Relaxed structures: Zr2Si3C5

In Zr2Si3C5, every Zr atom was replaced by Ti or Hf. Each began in the structure of Zr2Si3C5, and the atoms and the lattice relaxed within its symmetry.

Zr2Si3C5 (R3m), relaxed in PBE (VASP):
{"group": "R3m", "cell": {"a": 3.282, "c": 41.329}, "sites": [["C", "3a", 0, 0, 0.1292], ["C", "3a", 0, 0, 0.404], ["C", "3a", 0, 0, 0.6002], ["C", "3a", 0, 0, 0.8737], ["C", "3a", 0, 0, 0.9939], ["Si", "3a", 0, 0, 0.4491], ["Si", "3a", 0, 0, 0.647], ["Si", "3a", 0, 0, 0.9196], ["Zr", "3a", 0, 0, 0.0489], ["Zr", "3a", 0, 0, 0.1843]]}

Ti2Si3C5 (R3m), relaxed in PBE (VASP):
{"group": "R3m", "cell": {"a": 3.184, "c": 39.52}, "sites": [["C", "3a", 0, 0, 0.0032], ["C", "3a", 0, 0, 0.1298], ["C", "3a", 0, 0, 0.3999], ["C", "3a", 0, 0, 0.5981], ["C", "3a", 0, 0, 0.8695], ["Si", "3a", 0, 0, 0.0816], ["Si", "3a", 0, 0, 0.3509], ["Si", "3a", 0, 0, 0.5506], ["Ti", "3a", 0, 0, 0.8163], ["Ti", "3a", 0, 0, 0.9501]]}

Hf2Si3C5 (R3m), relaxed in PBE (VASP):
{"group": "R3m", "cell": {"a": 3.279, "c": 40.929}, "sites": [["C", "3a", 0, 0, 0.0055], ["C", "3a", 0, 0, 0.127], ["C", "3a", 0, 0, 0.3998], ["C", "3a", 0, 0, 0.5964], ["C", "3a", 0, 0, 0.8705], ["Hf", "3a", 0, 0, 0.8157], ["Hf", "3a", 0, 0, 0.9508], ["Si", "3a", 0, 0, 0.0807], ["Si", "3a", 0, 0, 0.3527], ["Si", "3a", 0, 0, 0.5509]]}

Ti2Si3C5 (R3m), held on the lattice of Zr2Si3C5, relaxed in PBE (VASP):
{"group": "R3m", "cell": {"a": 3.282, "c": 41.328}, "sites": [["C", "3a", 0, 0, 0.1307], ["C", "3a", 0, 0, 0.402], ["C", "3a", 0, 0, 0.6], ["C", "3a", 0, 0, 0.8703], ["C", "3a", 0, 0, 0.9968], ["Si", "3a", 0, 0, 0.4492], ["Si", "3a", 0, 0, 0.6487], ["Si", "3a", 0, 0, 0.9182], ["Ti", "3a", 0, 0, 0.05], ["Ti", "3a", 0, 0, 0.1841]]}
